Monoclinic CdHgAs2P2 from first principles

CdHgAs2P2 was modelled from CdAs2 (I4122) by replacing 50% of the Cd by Hg in an ordered pattern, then making a 1 + 1 superlattice of As and P (100) planes ({001} on the underlying tetragonal axes).

The geometry is from r2SCAN (VASP, 450 eV cutoff) under symmetry constraints. Single-point runs followed with the hybrid HSE06 (VASP). Values from PBEsol (VASP) and the machine-learned potential PET-OMAD-S follow a separate relaxation.

Computing times, on virtual CPUs of a shared Intel Xeon server
Method | k-points | One run
r2SCAN (VASP) | 10×10×10 | not given
r2SCAN (GPAW) | 10×10×10 | 11 min on 8 CPUs
PBEsol (VASP) | 10×10×10 | not given
M11-L (VASP) | 10×10×10 | not given
HSE06 (VASP) | 10×10×10 | not given
PET-OMAD-S | n/a | under 1 s on 1 CPU
One run is the wall time to compute the 6-atom cell from scratch, at fixed geometry with those k-points, plus any analysis of its bands, orbitals and charges, which differs between methods. HSE06 (VASP) takes its exact exchange from every second k-point along each axis.

Spin-orbit coupling is left out of the properties listed below, though the crystal holds Hg. The formation energy's elemental references include orthorhombic P. The density of states is a broadened average over interpolated bands, and can be 20% or more from the value at the Fermi level itself.

Property | Method and value
Band gap (eV) | r2SCAN gives 0.10, HSE06 gives 0.46, PBEsol gives 0.00
Formation energy (eV/atom) | r2SCAN gives −0.042, PBEsol gives 0.009, PET-OMAD-S gives 0.010
Volume per atom (Å³) | r2SCAN gives 24.05, PBEsol gives 23.30, PET-OMAD-S gives 23.35
Bulk modulus (GPa) | PET-OMAD-S gives 43
Density of states within 0.4 eV of E_F (states/eV per atom) | PBEsol gives 0.08

At 0 K, PET-OMAD-S finds a vibration that is very soft or unstable.

The crystal is monoclinic (C2). Its primitive cell in POSCAR format:
CdHgAs2P2
1.0
0 0 -4.6251
3.7923 4.1034 2.3125
3.8209 -4.0916 2.3125
P As Cd Hg
2 2 1 1
Direct
0.8718 0.3296 0.1684
0.3737 0.6704 0.8316
0.4331 0.3083 0.8075
0.3173 0.6917 0.1925
0.9904 0 0
0.7636 0.5 0.5